Relaxed structures: SrC2N2S2

In SrC2N2S2, one Sr atom in 4 was replaced by Ca or Y. All runs used one cell of 28 atoms, in which the atoms and the lattice relaxed.

Ca substituting for Sr in SrC2N2S2 (C2/c), 1 in 4, relaxed in PBEsol (GPAW):
{"group": "C2", "cell": {"a": 18.563, "b": 6.464, "c": 9.858, "beta": 121.41}, "sites": [["C", "4c", 0.0715, 0.0114, 0.9522], ["C", "4c", 0.0738, 0.5088, 0.4521], ["C", "4c", 0.1713, 0.738, 0.2925], ["C", "4c", 0.1781, 0.2422, 0.7957], ["Ca", "2a", 0, 0.4641, 0], ["N", "4c", 0.0925, 0.1636, 0.0315], ["N", "4c", 0.1011, 0.6507, 0.5416], ["N", "4c", 0.1423, 0.5956, 0.2038], ["N", "4c", 0.1523, 0.098, 0.7082], ["S", "4c", 0.0349, 0.3188, 0.3258], ["S", "4c", 0.0417, 0.807, 0.8401], ["S", "4c", 0.2115, 0.931, 0.4156], ["S", "4c", 0.2147, 0.4359, 0.9185], ["Sr", "2b", 0, 0.9648, 0.5], ["Sr", "4c", 0.2465, 0.2845, 0.2474]]}

Y substituting for Sr in SrC2N2S2 (C2/c), 1 in 4, spin-polarized, relaxed in PBEsol (GPAW):
{"group": "C2", "cell": {"a": 18.57, "b": 6.402, "c": 9.807, "beta": 121.81}, "sites": [["C", "4c", 0.0702, 0.989, 0.6824], ["C", "4c", 0.0706, 0.4867, 0.196], ["C", "4c", 0.1685, 0.2654, 0.5463], ["C", "4c", 0.1789, 0.758, 0.0658], ["N", "4c", 0.0867, 0.8268, 0.6431], ["N", "4c", 0.1028, 0.3508, 0.1639], ["N", "4c", 0.1364, 0.4103, 0.5708], ["N", "4c", 0.1531, 0.9025, 0.1039], ["S", "4c", 0.0239, 0.6692, 0.2376], ["S", "4c", 0.0489, 0.202, 0.7441], ["S", "4c", 0.212, 0.0722, 0.5091], ["S", "4c", 0.2148, 0.5638, 0.0124], ["Sr", "2a", 0, 0.0387, 0], ["Sr", "4c", 0.2446, 0.7155, 0.7446], ["Y", "2b", 0, 0.5368, 0.5]]}
